Relaxed structures: Pb2SbNbO6

In Pb2SbNbO6, every Pb atom was replaced by Ge, Sr or Sn. Each began in the structure of Pb2SbNbO6, and the atoms and the lattice relaxed within its symmetry.

Sn2SbNbO6 (Amm2), held on the lattice of Pb2SbNbO6, relaxed in PBEsol (GPAW):
{"group": "Amm2", "cell": {"a": 6.007, "b": 3.974, "c": 13.004}, "sites": [["Nb", "2a", 0, 0, 0.0661], ["O", "2a", 0, 0, 0.5381], ["O", "2b", 0.5, 0, 0.4186], ["O", "4c", 0.2035, 0, 0.9288], ["O", "4c", 0.2498, 0, 0.1465], ["Sb", "2b", 0.5, 0, 0.8581], ["Sn", "2a", 0, 0, 0.3691], ["Sn", "2b", 0.5, 0, 0.5994]]}
